Relaxed structures: RhCu2Ga

In RhCu2Ga, every Rh atom was replaced by Pd, Ag, Ir or Pt. Each began in the structure of RhCu2Ga, and the atoms and the lattice relaxed within its symmetry.

RhCu2Ga (P4/mmm), relaxed in BLYP (VASP):
{"group": "P4/mmm", "cell": {"a": 3.706, "c": 4.061}, "sites": [["Cu", "2e", 0, 0.5, 0.5], ["Ga", "1c", 0.5, 0.5, 0], ["Rh", "1a", 0, 0, 0]]}

RhCu2Ga (P4/mmm), relaxed in r2SCAN-L (VASP):
{"group": "P4/mmm", "cell": {"a": 3.623, "c": 3.932}, "sites": [["Cu", "2e", 0, 0.5, 0.5], ["Ga", "1c", 0.5, 0.5, 0], ["Rh", "1a", 0, 0, 0]]}

RhCu2Ga (P4/mmm), relaxed in SCAN (GPAW):
{"group": "P4/mmm", "cell": {"a": 3.586, "c": 3.907}, "sites": [["Cu", "2e", 0, 0.5, 0.5], ["Ga", "1c", 0.5, 0.5, 0], ["Rh", "1a", 0, 0, 0]]}

PdCu2Ga (P4/mmm), relaxed in r2SCAN (our DFT code) (doubtful):
{"group": "P4/mmm", "cell": {"a": 3.688, "c": 3.825}, "sites": [["Cu", "2e", 0, 0.5, 0.5], ["Ga", "1c", 0.5, 0.5, 0], ["Pd", "1a", 0, 0, 0]]}

PdCu2Ga (P4/mmm), relaxed in PBEsol (our DFT code):
{"group": "P4/mmm", "cell": {"a": 3.679, "c": 3.79}, "sites": [["Cu", "2e", 0, 0.5, 0.5], ["Ga", "1c", 0.5, 0.5, 0], ["Pd", "1a", 0, 0, 0]]}

PdCu2Ga (P4/mmm), relaxed in BLYP (VASP):
{"group": "P4/mmm", "cell": {"a": 3.811, "c": 3.977}, "sites": [["Cu", "2e", 0, 0.5, 0.5], ["Ga", "1c", 0.5, 0.5, 0], ["Pd", "1a", 0, 0, 0]]}

PdCu2Ga (P4/mmm), relaxed in r2SCAN-L (VASP):
{"group": "P4/mmm", "cell": {"a": 3.717, "c": 3.854}, "sites": [["Cu", "2e", 0, 0.5, 0.5], ["Ga", "1c", 0.5, 0.5, 0], ["Pd", "1a", 0, 0, 0]]}

PdCu2Ga (P4/mmm), relaxed in SCAN (GPAW):
{"group": "P4/mmm", "cell": {"a": 3.667, "c": 3.828}, "sites": [["Cu", "2e", 0, 0.5, 0.5], ["Ga", "1c", 0.5, 0.5, 0], ["Pd", "1a", 0, 0, 0]]}

PdCu2Ga (P4/mmm), relaxed in HSE06 (our DFT code):
{"group": "P4/mmm", "cell": {"a": 3.719, "c": 3.844}, "sites": [["Cu", "2e", 0, 0.5, 0.5], ["Ga", "1c", 0.5, 0.5, 0], ["Pd", "1a", 0, 0, 0]]}

PdCu2Ga (P4/mmm), relaxed in LDA (SIESTA):
{"group": "P4/mmm", "cell": {"a": 3.645, "c": 3.751}, "sites": [["Cu", "2e", 0, 0.5, 0.5], ["Ga", "1c", 0.5, 0.5, 0], ["Pd", "1a", 0, 0, 0]]}

AgCu2Ga (P4/mmm), relaxed in r2SCAN (our DFT code):
{"group": "P4/mmm", "cell": {"a": 3.917, "c": 3.586}, "sites": [["Ag", "1a", 0, 0, 0], ["Cu", "2e", 0, 0.5, 0.5], ["Ga", "1c", 0.5, 0.5, 0]]}

AgCu2Ga (P4/mmm), relaxed in PBEsol (our DFT code):
{"group": "P4/mmm", "cell": {"a": 3.876, "c": 3.6}, "sites": [["Ag", "1a", 0, 0, 0], ["Cu", "2e", 0, 0.5, 0.5], ["Ga", "1c", 0.5, 0.5, 0]]}

AgCu2Ga (P4/mmm), relaxed in BLYP (VASP):
{"group": "P4/mmm", "cell": {"a": 4.069, "c": 3.736}, "sites": [["Ag", "1a", 0, 0, 0], ["Cu", "2e", 0, 0.5, 0.5], ["Ga", "1c", 0.5, 0.5, 0]]}

AgCu2Ga (P4/mmm), relaxed in r2SCAN-L (VASP):
{"group": "P4/mmm", "cell": {"a": 3.94, "c": 3.617}, "sites": [["Ag", "1a", 0, 0, 0], ["Cu", "2e", 0, 0.5, 0.5], ["Ga", "1c", 0.5, 0.5, 0]]}

AgCu2Ga (P4/mmm), relaxed in SCAN (GPAW):
{"group": "P4/mmm", "cell": {"a": 3.879, "c": 3.61}, "sites": [["Ag", "1a", 0, 0, 0], ["Cu", "2e", 0, 0.5, 0.5], ["Ga", "1c", 0.5, 0.5, 0]]}

AgCu2Ga (P4/mmm), relaxed in HSE06 (our DFT code) (doubtful: it relaxed to a cell whose proportions differ from the given one's by over 8%):
{"group": "P4/mmm", "cell": {"a": 4.129, "c": 3.335}, "sites": [["Ag", "1a", 0, 0, 0], ["Cu", "2e", 0, 0.5, 0.5], ["Ga", "1c", 0.5, 0.5, 0]]}

AgCu2Ga (P4/mmm), relaxed in LDA (SIESTA):
{"group": "P4/mmm", "cell": {"a": 3.851, "c": 3.541}, "sites": [["Ag", "1a", 0, 0, 0], ["Cu", "2e", 0, 0.5, 0.5], ["Ga", "1c", 0.5, 0.5, 0]]}

IrCu2Ga (P4/mmm), relaxed in PBEsol (our DFT code):
{"group": "P4/mmm", "cell": {"a": 3.63, "c": 3.844}, "sites": [["Cu", "2e", 0, 0.5, 0.5], ["Ga", "1c", 0.5, 0.5, 0], ["Ir", "1a", 0, 0, 0]]}

IrCu2Ga (P4/mmm), relaxed in BLYP (VASP):
{"group": "P4/mmm", "cell": {"a": 3.739, "c": 4.027}, "sites": [["Cu", "2e", 0, 0.5, 0.5], ["Ga", "1c", 0.5, 0.5, 0], ["Ir", "1a", 0, 0, 0]]}

IrCu2Ga (P4/mmm), relaxed in r2SCAN-L (VASP):
{"group": "P4/mmm", "cell": {"a": 3.659, "c": 3.907}, "sites": [["Cu", "2e", 0, 0.5, 0.5], ["Ga", "1c", 0.5, 0.5, 0], ["Ir", "1a", 0, 0, 0]]}

IrCu2Ga (P4/mmm), relaxed in SCAN (GPAW):
{"group": "P4/mmm", "cell": {"a": 3.619, "c": 3.842}, "sites": [["Cu", "2e", 0, 0.5, 0.5], ["Ga", "1c", 0.5, 0.5, 0], ["Ir", "1a", 0, 0, 0]]}

IrCu2Ga (P4/mmm), relaxed in HSE06 (our DFT code):
{"group": "P4/mmm", "cell": {"a": 3.632, "c": 3.933}, "sites": [["Cu", "2e", 0, 0.5, 0.5], ["Ga", "1c", 0.5, 0.5, 0], ["Ir", "1a", 0, 0, 0]]}

IrCu2Ga (P4/mmm), relaxed in LDA (SIESTA):
{"group": "P4/mmm", "cell": {"a": 3.61, "c": 3.816}, "sites": [["Cu", "2e", 0, 0.5, 0.5], ["Ga", "1c", 0.5, 0.5, 0], ["Ir", "1a", 0, 0, 0]]}

PtCu2Ga (P4/mmm), relaxed in PBEsol (our DFT code):
{"group": "P4/mmm", "cell": {"a": 3.695, "c": 3.801}, "sites": [["Cu", "2e", 0, 0.5, 0.5], ["Ga", "1c", 0.5, 0.5, 0], ["Pt", "1a", 0, 0, 0]]}

PtCu2Ga (P4/mmm), relaxed in BLYP (VASP):
{"group": "P4/mmm", "cell": {"a": 3.814, "c": 4.0}, "sites": [["Cu", "2e", 0, 0.5, 0.5], ["Ga", "1c", 0.5, 0.5, 0], ["Pt", "1a", 0, 0, 0]]}

PtCu2Ga (P4/mmm), relaxed in r2SCAN-L (VASP):
{"group": "P4/mmm", "cell": {"a": 3.73, "c": 3.864}, "sites": [["Cu", "2e", 0, 0.5, 0.5], ["Ga", "1c", 0.5, 0.5, 0], ["Pt", "1a", 0, 0, 0]]}

PtCu2Ga (P4/mmm), relaxed in SCAN (GPAW):
{"group": "P4/mmm", "cell": {"a": 3.67, "c": 3.822}, "sites": [["Cu", "2e", 0, 0.5, 0.5], ["Ga", "1c", 0.5, 0.5, 0], ["Pt", "1a", 0, 0, 0]]}

PtCu2Ga (P4/mmm), relaxed in HSE06 (our DFT code):
{"group": "P4/mmm", "cell": {"a": 3.709, "c": 3.885}, "sites": [["Cu", "2e", 0, 0.5, 0.5], ["Ga", "1c", 0.5, 0.5, 0], ["Pt", "1a", 0, 0, 0]]}

PtCu2Ga (P4/mmm), relaxed in LDA (SIESTA):
{"group": "P4/mmm", "cell": {"a": 3.67, "c": 3.764}, "sites": [["Cu", "2e", 0, 0.5, 0.5], ["Ga", "1c", 0.5, 0.5, 0], ["Pt", "1a", 0, 0, 0]]}

AgCu2Ga (P4/mmm), held on the lattice of RhCu2Ga, relaxed in r2SCAN (our DFT code) (doubtful):
{"group": "P4/mmm", "cell": {"a": 3.598, "c": 3.909}, "sites": [["Ag", "1a", 0, 0, 0], ["Cu", "2e", 0, 0.5, 0.5], ["Ga", "1c", 0.5, 0.5, 0]]}

AgCu2Ga (P4/mmm), held on the lattice of RhCu2Ga, relaxed in PBEsol (our DFT code):
{"group": "P4/mmm", "cell": {"a": 3.59, "c": 3.881}, "sites": [["Ag", "1a", 0, 0, 0], ["Cu", "2e", 0, 0.5, 0.5], ["Ga", "1c", 0.5, 0.5, 0]]}

AgCu2Ga (P4/mmm), held on the lattice of RhCu2Ga, relaxed in BLYP (VASP):
{"group": "P4/mmm", "cell": {"a": 3.706, "c": 4.061}, "sites": [["Ag", "1a", 0, 0, 0], ["Cu", "2e", 0, 0.5, 0.5], ["Ga", "1c", 0.5, 0.5, 0]]}

AgCu2Ga (P4/mmm), held on the lattice of RhCu2Ga, relaxed in r2SCAN-L (VASP):
{"group": "P4/mmm", "cell": {"a": 3.623, "c": 3.932}, "sites": [["Ag", "1a", 0, 0, 0], ["Cu", "2e", 0, 0.5, 0.5], ["Ga", "1c", 0.5, 0.5, 0]]}

AgCu2Ga (P4/mmm), held on the lattice of RhCu2Ga, relaxed in SCAN (GPAW):
{"group": "P4/mmm", "cell": {"a": 3.586, "c": 3.907}, "sites": [["Ag", "1a", 0, 0, 0], ["Cu", "2e", 0, 0.5, 0.5], ["Ga", "1c", 0.5, 0.5, 0]]}

AgCu2Ga (P4/mmm), held on the lattice of RhCu2Ga, relaxed in HSE06 (our DFT code):
{"group": "P4/mmm", "cell": {"a": 3.602, "c": 3.963}, "sites": [["Ag", "1a", 0, 0, 0], ["Cu", "2e", 0, 0.5, 0.5], ["Ga", "1c", 0.5, 0.5, 0]]}

AgCu2Ga (P4/mmm), held on the lattice of RhCu2Ga, relaxed in LDA (SIESTA):
{"group": "P4/mmm", "cell": {"a": 3.562, "c": 3.85}, "sites": [["Ag", "1a", 0, 0, 0], ["Cu", "2e", 0, 0.5, 0.5], ["Ga", "1c", 0.5, 0.5, 0]]}
